W3Ta2TiAl2 (Pm)

This crystal was derived from W3Mo3Al2 (Pmm2) by replacing 66.7% of the Mo by Ta in an ordered pattern, then replacing Mo by Ti.

We optimised the atoms and lattice with plane-wave r2SCAN in our DFT code, keeping the symmetry. We then ran RPA@r2SCAN (VASP) on the result. For comparison we relaxed it with the hybrid HSE06 (our DFT code) and PBEsol (our DFT code).

Computing times, on virtual CPUs of a shared Intel Xeon server
Method | k-points | One run
r2SCAN (our DFT code) | 7×7×7 | 2.7 min on 1 CPU
PBEsol (our DFT code) | 7×7×7 | 1.7 min on 1 CPU
HSE06 (our DFT code) | 6×6×6 | 2.3 min on 4 CPUs
HSE12s (our DFT code) | 6×6×6 | 3.4 min on 4 CPUs
RPA@r2SCAN (VASP) | n/a | not given
PBEsol+DMFT (w2dynamics) | 8×8×8 | not given
One run is the wall time to compute the 8-atom cell from scratch, at fixed geometry with those k-points, plus any analysis of its bands, orbitals and charges, which differs between methods. The RPA's time for a cell covers about twenty starts of its program, on the primitive cell and several k-meshes, which count as one run. DMFT's k-points and times are for primitive cells, which can have fewer atoms, and one run covers its bands and all the iterations of its loop.

The RPA's numerical error is about 5 meV per atom in a crystal with a clear gap and 15 in one without, or at times three times that, so it doesn't resolve smaller differences. HSE06 tends to make a metal's bands too wide and its moments too large, so a GGA is often nearer to measurement. The density of states is a broadened average over interpolated bands, and can be 20% or more from the value at the Fermi level itself.

The crystal is monoclinic (Pm). Its primitive cell in extended XYZ format, in Å:
8
Lattice="4.9876 0 0.0321 0 5.0887 0 0.0329 0 5.0666" pbc="T T T"
Al 4.983 2.544 1.29
Al 2.528 0 3.827
Ta 0.067 0 2.526
Ta 1.29 2.544 3.801
Ti 3.76 2.544 3.845
W 4.953 0 0.041
W 2.49 1.275 1.267
W 2.49 3.813 1.267

Property | Method and value
Formation energy (eV/atom) | r2SCAN gives −0.136, HSE06 gives −0.120, PBEsol gives −0.118, RPA@r2SCAN gives −0.086
Volume per atom (Å³) | r2SCAN gives 16.07, HSE06 gives 16.02, PBEsol gives 15.83
Density of states at E_F (states/eV per atom) | r2SCAN gives 0.96, HSE06 gives 0.62, PBEsol gives 1.07

It has no band gap in r2SCAN, and the states at the Fermi level are mainly W d and Ta d. It has none in HSE06 or HSE12s either. The force field EAM disagrees on the volume per atom, giving 17.52 Å³. Dynamical mean-field theory (PBEsol+DMFT in w2dynamics; U = 3.7 eV and J = 0.57 eV on Ti d) describes the paramagnet at 600 K. Such results depend on U and J. The paramagnet is a Fermi liquid. It has a mass enhancement of 1.0 and no large unscreened d moment.

At 0 K, the machine-learned potential PET-OMat-S finds no imaginary vibration in a supercell of 64 atoms.